Orthorhombic CuZn2O3 from first principles

This crystal was built from MgZn2O3 (Imm2; itself made from ZnO by substitution) by replacing Mg by Cu.

How was it computed?
VASP relaxed the cell in PBE, with PBE PAW potentials (O, Cu, Zn), a 520 eV cutoff, Gaussian smearing of 0.1 eV. A copy was also relaxed with the machine-learned potential SevenNet-l3i5.

Computing times, on virtual CPUs of a shared server
Method | k-points | One run
PBE (VASP) | 11×11×11 | 3.2 min on 6 CPUs
SevenNet-l3i5 | n/a | under 1 s on 1 CPU
One run is the wall time to compute the 6-atom cell from scratch, at fixed geometry with those k-points, plus any analysis of its bands, orbitals and charges, which differs between methods.

The density of states is a broadened average over interpolated bands, and can be 20% or more from the value at the Fermi level itself. PBE often misses the gap of magnetic compounds like this one. Bulk CuZn2O3 was computed with parallel spins. At its relaxed geometry under PBE, one antiparallel start ends about 25 meV per magnetic atom higher, and no other order was tried.

What does the calculation predict?
Formation energy (eV/atom): PBE gives −1.046, SevenNet-l3i5 gives −1.033
Spin moment per atom (μB): PBE gives 0.16
Volume per atom (Å³): PBE gives 12.24, SevenNet-l3i5 gives 12.23
Bulk modulus (GPa): SevenNet-l3i5 gives 124
Density of states at E_F (states/eV per atom): PBE gives 0.58

It has no band gap in PBE, and the states at the Fermi level are mainly Cu d and O p. Local-orbital PW91 in the program SIESTA disagrees on the spin moment per atom, giving 0.00 μB.

What is known of its stability?
At 0 K, SevenNet-l3i5 finds no imaginary vibration in a supercell of 24 atoms.

Where are the atoms?
The crystal is orthorhombic (Imm2). Its primitive cell in POSCAR format:
CuZn2O3
1.0
-3.2612 0 0
0 0 -4.5763
1.6306 -4.9199 -2.2882
O Cu Zn
3 1 2
Direct
0 0.7465 0
0.3329 0.4152 0.6659
0.6671 0.0811 0.3341
0.5 0.5079 0
0.1672 0.8324 0.3345
0.8328 0.1669 0.6655